Relaxed structures: YZrB4

In YZrB4, every Y atom was replaced by Ti, La or Ta. Each began in the structure of YZrB4, and the atoms and the lattice relaxed within its symmetry.

YZrB4 (P6/mmm), relaxed in LDA (GPAW):
{"group": "P6/mmm", "cell": {"a": 3.174, "c": 7.302}, "sites": [["B", "4h", "1/3", "2/3", 0.265], ["Y", "1a", 0, 0, 0], ["Zr", "1b", 0, 0, 0.5]]}

YZrB4 (P6/mmm), relaxed in mBEEF (VASP):
{"group": "P6/mmm", "cell": {"a": 3.205, "c": 7.434}, "sites": [["B", "4h", "1/3", "2/3", 0.2649], ["Y", "1a", 0, 0, 0], ["Zr", "1b", 0, 0, 0.5]]}

YZrB4 (P6/mmm), relaxed in LAK (VASP):
{"group": "P6/mmm", "cell": {"a": 3.236, "c": 7.489}, "sites": [["B", "4h", "1/3", "2/3", 0.2642], ["Y", "1a", 0, 0, 0], ["Zr", "1b", 0, 0, 0.5]]}

TiZrB4 (P6/mmm), relaxed in LDA (GPAW):
{"group": "P6/mmm", "cell": {"a": 3.061, "c": 6.657}, "sites": [["B", "4h", "1/3", "2/3", 0.2339], ["Ti", "1a", 0, 0, 0], ["Zr", "1b", 0, 0, 0.5]]}

TiZrB4 (P6/mmm), relaxed in mBEEF (VASP):
{"group": "P6/mmm", "cell": {"a": 3.082, "c": 6.786}, "sites": [["B", "4h", "1/3", "2/3", 0.2339], ["Ti", "1a", 0, 0, 0], ["Zr", "1b", 0, 0, 0.5]]}

TiZrB4 (P6/mmm), relaxed in LAK (VASP):
{"group": "P6/mmm", "cell": {"a": 3.11, "c": 6.846}, "sites": [["B", "4h", "1/3", "2/3", 0.2341], ["Ti", "1a", 0, 0, 0], ["Zr", "1b", 0, 0, 0.5]]}

LaZrB4 (P6/mmm), relaxed in PBEsol (VASP):
{"group": "P6/mmm", "cell": {"a": 3.2, "c": 7.888}, "sites": [["B", "4h", "1/3", "2/3", 0.2827], ["La", "1a", 0, 0, 0], ["Zr", "1b", 0, 0, 0.5]]}

LaZrB4 (P6/mmm), relaxed in LDA (GPAW):
{"group": "P6/mmm", "cell": {"a": 3.17, "c": 7.852}, "sites": [["B", "4h", "1/3", "2/3", 0.2839], ["La", "1a", 0, 0, 0], ["Zr", "1b", 0, 0, 0.5]]}

LaZrB4 (P6/mmm), relaxed in mBEEF (VASP):
{"group": "P6/mmm", "cell": {"a": 3.197, "c": 7.951}, "sites": [["B", "4h", "1/3", "2/3", 0.2825], ["La", "1a", 0, 0, 0], ["Zr", "1b", 0, 0, 0.5]]}

LaZrB4 (P6/mmm), relaxed in LAK (VASP):
{"group": "P6/mmm", "cell": {"a": 3.246, "c": 8.018}, "sites": [["B", "4h", "1/3", "2/3", 0.2825], ["La", "1a", 0, 0, 0], ["Zr", "1b", 0, 0, 0.5]]}

TaZrB4 (P6/mmm), relaxed in r2SCAN (VASP):
{"group": "P6/mmm", "cell": {"a": 3.127, "c": 6.849}, "sites": [["B", "4h", "1/3", "2/3", 0.2403], ["Ta", "1a", 0, 0, 0], ["Zr", "1b", 0, 0, 0.5]]}

TaZrB4 (P6/mmm), relaxed in LDA (GPAW):
{"group": "P6/mmm", "cell": {"a": 3.094, "c": 6.727}, "sites": [["B", "4h", "1/3", "2/3", 0.241], ["Ta", "1a", 0, 0, 0], ["Zr", "1b", 0, 0, 0.5]]}

TaZrB4 (P6/mmm), relaxed in mBEEF (VASP):
{"group": "P6/mmm", "cell": {"a": 3.103, "c": 6.837}, "sites": [["B", "4h", "1/3", "2/3", 0.24], ["Ta", "1a", 0, 0, 0], ["Zr", "1b", 0, 0, 0.5]]}

TaZrB4 (P6/mmm), relaxed in LAK (VASP):
{"group": "P6/mmm", "cell": {"a": 3.14, "c": 6.91}, "sites": [["B", "4h", "1/3", "2/3", 0.2406], ["Ta", "1a", 0, 0, 0], ["Zr", "1b", 0, 0, 0.5]]}
